Relaxed structures: FeNiB

The amount of Ga in FeNiB was varied, by putting it in place of one B atom in cells of 24 and 12 atoms. In each cell the atoms and the lattice relaxed.

Ga substituting for B in FeNiB (Pnma), 12.5% Ga, spin-polarized, relaxed in PBEsol:
24
Lattice="0 -6.2814 0 5.4724 -3.1407 -0.0162 -0.0187 3.1407 6.4217" pbc="T T T"
Ni 3.543 -5.496 0.212
Ni 3.556 -2.356 0.346
B 1.509 -5.496 0.835
B 1.398 -2.356 0.859
Fe 5.369 -7.14 1.008
Fe 5.369 -3.853 1.008
Fe 2.491 -3.733 2.09
Fe 2.491 -0.978 2.09
B 4.201 -2.356 2.291
Ga 4.042 -5.496 2.37
Ni 0.908 0.785 2.784
Ni 0.772 -2.356 2.913
Ni 4.691 -3.75 3.676
Ni 4.691 -0.961 3.676
B 1.299 -3.949 4.052
B 1.299 -0.762 4.052
Fe 2.808 -2.356 4.26
Fe 2.833 -5.496 4.39
Fe 0.118 -2.356 5.343
Fe 0.189 0.785 5.42
B 4.028 -3.947 5.571
B 4.028 -0.764 5.571
Ni 1.905 -3.925 6.025
Ni 1.905 -0.786 6.025

Ga substituting for B in FeNiB (Pnma), 25% Ga, spin-polarized, relaxed in PBEsol:
12
Lattice="0 -3.0925 0 -5.6368 0 0.0074 0.0086 0 -6.6342" pbc="T T T"
Ni -1.993 -2.319 -6.383
B -4.127 -2.319 -5.758
Fe -0.028 -0.773 -5.676
Fe -3.223 -0.773 -4.569
Ga -1.382 -2.319 -4.21
Ni -4.755 -2.319 -3.64
Ni -0.717 -0.773 -2.648
B -4.256 -0.773 -2.427
Fe -2.736 -2.319 -2.154
Fe -5.443 -2.319 -1.018
B -1.464 -0.773 -0.837
Ni -3.645 -0.773 -0.441
